Crystal record: ZrTiPt2Si4 (C2/m)

This crystal was built from ZrPtSi2 (Cmcm) by making a 2 + 2 superlattice of Zr and Ti (001) planes (on the ordered crystal's own axes).

How was it computed?
The geometry is from r2SCAN (our DFT code, 500 eV cutoff) under symmetry constraints. Values from the hybrid HSE06 (our DFT code) follow a separate relaxation.

Computing times, on virtual CPUs of a shared AMD EPYC server
Method | k-points | One run
r2SCAN (our DFT code) | 8×4×8 | 95 s on 2 CPUs
r2SCAN (VASP) | 8×4×8 | not given
MS-PBEl (VASP) | 8×4×8 | not given
r2SCAN+SOC (our DFT code) | 8×4×8 | 1.8 min on 6 CPUs
HSE06 (our DFT code) | 8×4×8 | 72 s on 12 CPUs
HSEsol (our DFT code) | 8×4×8 | 68 s on 12 CPUs
One run is the wall time to compute the 16-atom cell from scratch, at fixed geometry with those k-points, plus any analysis of its bands, orbitals and charges, which differs between methods.

HSE06 tends to make a metal's bands too wide and its moments too large, so a GGA is often nearer to measurement. The density of states is a broadened average over interpolated bands, and can be 20% or more from the value at the Fermi level itself.

Where are the atoms?
The crystal is monoclinic (C2/m). Its primitive cell in fractional coordinates:
a, b, c = 3.674, 7.719, 9.174 Å; α, β, γ = 90.01°, 101.55°, 90°
Si 0.4635 0.3792 0.927
Si 0.4639 0.8703 0.9278
Si 0.5361 0.1297 0.0722
Si 0.5365 0.6208 0.073
Si 0.748 0.3759 0.496
Si 0.7455 0.8739 0.491
Si 0.2545 0.1261 0.509
Si 0.252 0.6241 0.504
Ti 0.0728 0.3761 0.1457
Ti 0.9272 0.6239 0.8543
Zr 0.0811 0.8746 0.1621
Zr 0.9189 0.1254 0.8379
Pt 0.3339 0.3798 0.6678
Pt 0.333 0.8709 0.666
Pt 0.667 0.1291 0.334
Pt 0.6661 0.6202 0.3322

What is known of its stability?
At 0 K, PBEsol in our DFT code finds no imaginary vibration at the zone centre, though the machine-learned potential SevenNet-0 finds it unstable, with imaginary vibration in a supercell of 32 atoms (down to 57i cm⁻¹).

What does the calculation predict?
Formation energy (eV/atom): r2SCAN gives −0.779, HSE06 gives −0.833
Volume per atom (Å³): r2SCAN gives 15.93, HSE06 gives 15.76
Density of states within 0.4 eV of E_F (states/eV per atom): r2SCAN gives 0.28, HSE06 gives 0.21

It has no band gap in r2SCAN, and the states at the Fermi level are mainly Ti d and Zr d. It has none in HSE06 or HSEsol either.